Relaxed structures: RhFeNi2O6

In RhFeNi2O6, one Rh atom in 4 was replaced by Ru, Pd or Pb. All runs used one cell of 40 atoms, in which the atoms and the lattice relaxed.

RhFeNi2O6 (R3), spin-polarized, relaxed in r2SCAN+rVV10:
{"group": "R3", "cell": {"a": 4.973, "c": 13.504}, "sites": [["Fe", "3a", 0, 0, 0.794], ["Ni", "3a", 0, 0, 0.5037], ["Ni", "3a", 0, 0, 0.9954], ["O", "9b", 0.0287, 0.6737, 0.0676], ["O", "9b", 0.0299, 0.3628, 0.5685], ["Rh", "3a", 0, 0, 0.3047]]}

RhFeNi2O6 (R3), spin-polarized, relaxed in HSE06:
{"group": "R3", "cell": {"a": 4.993, "c": 13.596}, "sites": [["Fe", "3a", 0, 0, 0.7929], ["Ni", "3a", 0, 0, 0.5043], ["Ni", "3a", 0, 0, 0.995], ["O", "9b", 0.0075, 0.3072, 0.9028], ["O", "9b", 0.0283, 0.6698, 0.0665], ["Rh", "3a", 0, 0, 0.3058]]}

Ru substituting for Rh in RhFeNi2O6 (R3), 1 in 4, spin-polarized, relaxed in r2SCAN (doubtful):
{"group": "R3", "cell": {"a": 9.987, "c": 13.585}, "sites": [["Fe", "3a", 0, 0, 0.794], ["Fe", "9b", 0.1658, 0.3347, 0.1286], ["Ni", "3a", 0, 0, 0.5058], ["Ni", "3a", 0, 0, 0.9955], ["Ni", "9b", 0.0007, 0.4999, 0.5027], ["Ni", "9b", 0.1671, 0.8328, 0.3303], ["O", "9b", 0.0026, 0.1532, 0.4004], ["O", "9b", 0.0129, 0.8378, 0.2359], ["O", "9b", 0.0135, 0.1807, 0.7331], ["O", "9b", 0.0136, 0.3347, 0.2331], ["O", "9b", 0.0143, 0.6803, 0.736], ["O", "9b", 0.1518, 0.1517, 0.9017], ["O", "9b", 0.1649, 0.6817, 0.2355], ["O", "9b", 0.1676, 0.4883, 0.7336], ["Rh", "9b", 0.1666, 0.8325, 0.6378], ["Ru", "3a", 0, 0, 0.3033]]}

Ru substituting for Rh in RhFeNi2O6 (R3), 1 in 4, spin-polarized, relaxed in PBEsol (doubtful):
{"group": "R3", "cell": {"a": 9.796, "c": 13.246}, "sites": [["Fe", "3a", 0, 0, 0.8011], ["Fe", "9b", 0.1668, 0.833, 0.1347], ["Ni", "3a", 0, 0, 0.5034], ["Ni", "3a", 0, 0, 0.9978], ["Ni", "9b", 0, 0.4998, 0.9978], ["Ni", "9b", 0.1667, 0.8328, 0.8365], ["O", "9b", 0.0011, 0.353, 0.8984], ["O", "9b", 0.0019, 0.8537, 0.8988], ["O", "9b", 0.0086, 0.6721, 0.735], ["O", "9b", 0.0092, 0.1725, 0.735], ["O", "9b", 0.0179, 0.8354, 0.2318], ["O", "9b", 0.1609, 0.0036, 0.4004], ["O", "9b", 0.1636, 0.4908, 0.7349], ["O", "9b", 0.1679, 0.6871, 0.232], ["Rh", "9b", 0.1665, 0.833, 0.6373], ["Ru", "3a", 0, 0, 0.3038]]}

Ru substituting for Rh in RhFeNi2O6 (R3), 1 in 4, spin-polarized, relaxed in r2SCAN+rVV10 (doubtful):
{"group": "R3", "cell": {"a": 9.962, "c": 13.531}, "sites": [["Fe", "3a", 0, 0, 0.7937], ["Fe", "9b", 0.1657, 0.3347, 0.1285], ["Ni", "3a", 0, 0, 0.5058], ["Ni", "3a", 0, 0, 0.9955], ["Ni", "9b", 0.0007, 0.5, 0.5027], ["Ni", "9b", 0.1671, 0.8328, 0.3304], ["O", "9b", 0.0002, 0.8485, 0.9016], ["O", "9b", 0.0031, 0.1537, 0.4005], ["O", "9b", 0.0127, 0.8373, 0.2357], ["O", "9b", 0.0131, 0.1808, 0.7332], ["O", "9b", 0.0135, 0.3343, 0.2332], ["O", "9b", 0.014, 0.6803, 0.7361], ["O", "9b", 0.1652, 0.6819, 0.2354], ["O", "9b", 0.1681, 0.4889, 0.7336], ["Rh", "9b", 0.1667, 0.8325, 0.6377], ["Ru", "3a", 0, 0, 0.3032]]}

Pd substituting for Rh in RhFeNi2O6 (R3), 1 in 4, spin-polarized, relaxed in r2SCAN:
{"group": "R3", "cell": {"a": 9.98, "c": 13.581}, "sites": [["Fe", "3a", 0, 0, 0.7929], ["Fe", "9b", 0.0012, 0.5009, 0.7949], ["Ni", "3a", 0, 0, 0.5052], ["Ni", "3a", 0, 0, 0.9947], ["Ni", "9b", 0.0006, 0.4999, 0.5032], ["Ni", "9b", 0.1666, 0.833, 0.3289], ["O", "9b", 0.0018, 0.6528, 0.4019], ["O", "9b", 0.0041, 0.157, 0.4017], ["O", "9b", 0.0103, 0.1807, 0.7329], ["O", "9b", 0.0135, 0.3341, 0.2337], ["O", "9b", 0.0143, 0.8319, 0.2357], ["O", "9b", 0.1511, 0.151, 0.9016], ["O", "9b", 0.1652, 0.6815, 0.2357], ["O", "9b", 0.1694, 0.4896, 0.7333], ["Pd", "3a", 0, 0, 0.307], ["Rh", "9b", 0.167, 0.3342, 0.6379]]}

Pd substituting for Rh in RhFeNi2O6 (R3), 1 in 4, spin-polarized, relaxed in PBEsol (doubtful):
{"group": "R3", "cell": {"a": 9.806, "c": 13.244}, "sites": [["Fe", "3a", 0, 0, 0.8007], ["Fe", "9b", 0.0001, 0.5005, 0.8004], ["Ni", "3a", 0, 0, 0.5022], ["Ni", "3a", 0, 0, 0.9973], ["Ni", "9b", 0.0013, 0.5011, 0.5026], ["Ni", "9b", 0.1671, 0.3342, 0.3313], ["O", "9b", 0.0009, 0.8538, 0.8987], ["O", "9b", 0.003, 0.3549, 0.8994], ["O", "9b", 0.0088, 0.1726, 0.735], ["O", "9b", 0.009, 0.6735, 0.7345], ["O", "9b", 0.0196, 0.8273, 0.2309], ["O", "9b", 0.163, 0.0028, 0.4044], ["O", "9b", 0.164, 0.4915, 0.7346], ["O", "9b", 0.1689, 0.687, 0.232], ["Pd", "3a", 0, 0, 0.3021], ["Rh", "9b", 0.0002, 0.4996, 0.3035]]}

Pd substituting for Rh in RhFeNi2O6 (R3), 1 in 4, spin-polarized, relaxed in r2SCAN+rVV10:
{"group": "R3", "cell": {"a": 9.956, "c": 13.531}, "sites": [["Fe", "3a", 0, 0, 0.7932], ["Fe", "9b", 0.0012, 0.501, 0.7948], ["Ni", "3a", 0, 0, 0.5051], ["Ni", "3a", 0, 0, 0.995], ["Ni", "9b", 0.0006, 0.4999, 0.5031], ["Ni", "9b", 0.1669, 0.833, 0.3289], ["O", "9b", 0.0004, 0.8489, 0.9015], ["O", "9b", 0.0023, 0.6535, 0.4018], ["O", "9b", 0.0043, 0.1573, 0.4017], ["O", "9b", 0.0101, 0.1806, 0.7331], ["O", "9b", 0.0133, 0.3339, 0.2337], ["O", "9b", 0.0143, 0.8317, 0.2356], ["O", "9b", 0.1657, 0.6818, 0.2356], ["O", "9b", 0.1696, 0.4894, 0.7337], ["Pd", "3a", 0, 0, 0.3067], ["Rh", "9b", 0.167, 0.8329, 0.6378]]}

Pb substituting for Rh in RhFeNi2O6 (R3), 1 in 4, spin-polarized, relaxed in r2SCAN:
{"group": "R3", "cell": {"a": 10.066, "c": 13.609}, "sites": [["Fe", "3a", 0, 0, 0.7945], ["Fe", "9b", 0.168, 0.3373, 0.1267], ["Ni", "3a", 0, 0, 0.5035], ["Ni", "3a", 0, 0, 0.9961], ["Ni", "9b", 0.0073, 0.504, 0.5018], ["Ni", "9b", 0.1688, 0.8296, 0.3308], ["O", "9b", 0.002, 0.3474, 0.9024], ["O", "9b", 0.0036, 0.6523, 0.4013], ["O", "9b", 0.0078, 0.1605, 0.4052], ["O", "9b", 0.0116, 0.1803, 0.734], ["O", "9b", 0.0168, 0.816, 0.2333], ["O", "9b", 0.1518, 0.1481, 0.902], ["O", "9b", 0.168, 0.6781, 0.2362], ["O", "9b", 0.1685, 0.4886, 0.735], ["Pb", "3a", 0, 0, 0.2896], ["Rh", "9b", 0.1654, 0.3335, 0.6381]]}

Pb substituting for Rh in RhFeNi2O6 (R3), 1 in 4, spin-polarized, relaxed in r2SCAN+rVV10:
{"group": "R3", "cell": {"a": 10.044, "c": 13.548}, "sites": [["Fe", "3a", 0, 0, 0.7945], ["Fe", "9b", 0.1681, 0.3375, 0.1264], ["Ni", "3a", 0, 0, 0.503], ["Ni", "3a", 0, 0, 0.9964], ["Ni", "9b", 0.0074, 0.5041, 0.5019], ["Ni", "9b", 0.1689, 0.8296, 0.3309], ["O", "9b", 0.0025, 0.3476, 0.9023], ["O", "9b", 0.004, 0.6526, 0.4015], ["O", "9b", 0.0083, 0.1606, 0.4052], ["O", "9b", 0.0114, 0.1804, 0.7341], ["O", "9b", 0.0163, 0.815, 0.2336], ["O", "9b", 0.1517, 0.1484, 0.902], ["O", "9b", 0.1686, 0.6782, 0.236], ["O", "9b", 0.1689, 0.4887, 0.7354], ["Pb", "3a", 0, 0, 0.2887], ["Rh", "9b", 0.1653, 0.3334, 0.6379]]}
